Relaxed structures: Ti2CSn

In strained Ti2CSn, one Ti atom in 16 was replaced by V or Nb. All runs used one cell of 32 atoms, in which the atoms and the lattice normal to the strained plane relaxed.

Ti2CSn (P63/mmc), under +1.6% of biaxial strain in the (0001) plane (on the ordered crystal's own axes), relaxed in PBEsol:
{"group": "P6_3/mmc", "cell": {"a": 3.19, "c": 13.516}, "sites": [["C", "2a", 0, 0, 0], ["Sn", "2d", "1/3", "2/3", 0.75], ["Ti", "4f", "1/3", "2/3", 0.0806]]}

Ti2CSn (P63/mmc), under +1.6% of biaxial strain in the (0001) plane (on the ordered crystal's own axes), relaxed in r2SCAN:
{"group": "P6_3/mmc", "cell": {"a": 3.19, "c": 13.67}, "sites": [["C", "2a", 0, 0, 0], ["Sn", "2d", "1/3", "2/3", 0.75], ["Ti", "4f", "1/3", "2/3", 0.0807]]}

V substituting for Ti in Ti2CSn (P63/mmc), under +1.6% of biaxial strain in the (0001) plane (on the ordered crystal's own axes), 1 in 16, relaxed in PBEsol:
{"group": "P3m1", "cell": {"a": 6.38, "c": 13.458}, "sites": [["C", "1b", "1/3", "2/3", 0.0001], ["C", "1b", "1/3", "2/3", 0.4994], ["C", "3d", 0.3299, 0.1649, 0.0019], ["C", "3d", 0.3335, 0.1667, 0.4996], ["Sn", "1a", 0, 0, 0.7502], ["Sn", "1c", "2/3", "1/3", 0.2501], ["Sn", "3d", 0.1646, 0.3291, 0.248], ["Sn", "3d", 0.5002, 0.0004, 0.7506], ["Ti", "1a", 0, 0, 0.4194], ["Ti", "1c", "2/3", "1/3", 0.5804], ["Ti", "1c", "2/3", "1/3", 0.9221], ["Ti", "3d", 0, 0.5, 0.4182], ["Ti", "3d", 0.001, 0.5005, 0.0816], ["Ti", "3d", 0.166, 0.3321, 0.9204], ["Ti", "3d", 0.1669, 0.3337, 0.5806], ["V", "1a", 0, 0, 0.0758]]}

V substituting for Ti in Ti2CSn (P63/mmc), under +1.6% of biaxial strain in the (0001) plane (on the ordered crystal's own axes), 1 in 16, relaxed in r2SCAN:
{"group": "P3m1", "cell": {"a": 6.38, "c": 13.612}, "sites": [["C", "1b", "1/3", "2/3", 0.0001], ["C", "1b", "1/3", "2/3", 0.4994], ["C", "3d", 0.3301, 0.165, 0.0018], ["C", "3d", 0.3334, 0.1667, 0.4996], ["Sn", "1a", 0, 0, 0.7501], ["Sn", "1c", "2/3", "1/3", 0.2502], ["Sn", "3d", 0.1646, 0.3292, 0.248], ["Sn", "3d", 0.5002, 0.0003, 0.7506], ["Ti", "1a", 0, 0, 0.4193], ["Ti", "1c", "2/3", "1/3", 0.5805], ["Ti", "1c", "2/3", "1/3", 0.9218], ["Ti", "3d", 0.0001, 0.5, 0.4181], ["Ti", "3d", 0.001, 0.5005, 0.0818], ["Ti", "3d", 0.166, 0.332, 0.9202], ["Ti", "3d", 0.1669, 0.3337, 0.5807], ["V", "1a", 0, 0, 0.076]]}

Nb substituting for Ti in Ti2CSn (P63/mmc), under +1.6% of biaxial strain in the (0001) plane (on the ordered crystal's own axes), 1 in 16, relaxed in PBEsol:
{"group": "P3m1", "cell": {"a": 6.38, "c": 13.538}, "sites": [["C", "1b", "1/3", "2/3", 0.5001], ["C", "1b", "1/3", "2/3", 0.9992], ["C", "3d", 0.3332, 0.1666, 0.5003], ["C", "3d", 0.3362, 0.1681, 0.9988], ["Nb", "1a", 0, 0, 0.0823], ["Sn", "1a", 0, 0, 0.7499], ["Sn", "1c", "2/3", "1/3", 0.2506], ["Sn", "3d", 0.0001, 0.5, 0.7497], ["Sn", "3d", 0.168, 0.336, 0.2511], ["Ti", "1a", 0, 0, 0.4197], ["Ti", "1c", "2/3", "1/3", 0.5808], ["Ti", "1c", "2/3", "1/3", 0.9191], ["Ti", "3d", 0.0007, 0.5003, 0.0806], ["Ti", "3d", 0.1667, 0.3333, 0.5807], ["Ti", "3d", 0.1672, 0.3344, 0.9186], ["Ti", "3d", 0.5002, 0.0004, 0.4196]]}

Nb substituting for Ti in Ti2CSn (P63/mmc), under +1.6% of biaxial strain in the (0001) plane (on the ordered crystal's own axes), 1 in 16, relaxed in r2SCAN:
{"group": "P3m1", "cell": {"a": 6.38, "c": 13.692}, "sites": [["C", "1b", "1/3", "2/3", 0.5001], ["C", "1b", "1/3", "2/3", 0.9992], ["C", "3d", 0.3331, 0.1666, 0.5003], ["C", "3d", 0.3364, 0.1682, 0.9987], ["Nb", "1a", 0, 0, 0.0826], ["Sn", "1a", 0, 0, 0.7498], ["Sn", "1c", "2/3", "1/3", 0.2506], ["Sn", "3d", 0.0001, 0.5, 0.7497], ["Sn", "3d", 0.168, 0.336, 0.251], ["Ti", "1a", 0, 0, 0.4197], ["Ti", "1c", "2/3", "1/3", 0.5809], ["Ti", "1c", "2/3", "1/3", 0.9189], ["Ti", "3d", 0.0008, 0.5004, 0.0808], ["Ti", "3d", 0.1667, 0.3334, 0.5808], ["Ti", "3d", 0.1671, 0.3343, 0.9184], ["Ti", "3d", 0.5002, 0.0005, 0.4196]]}
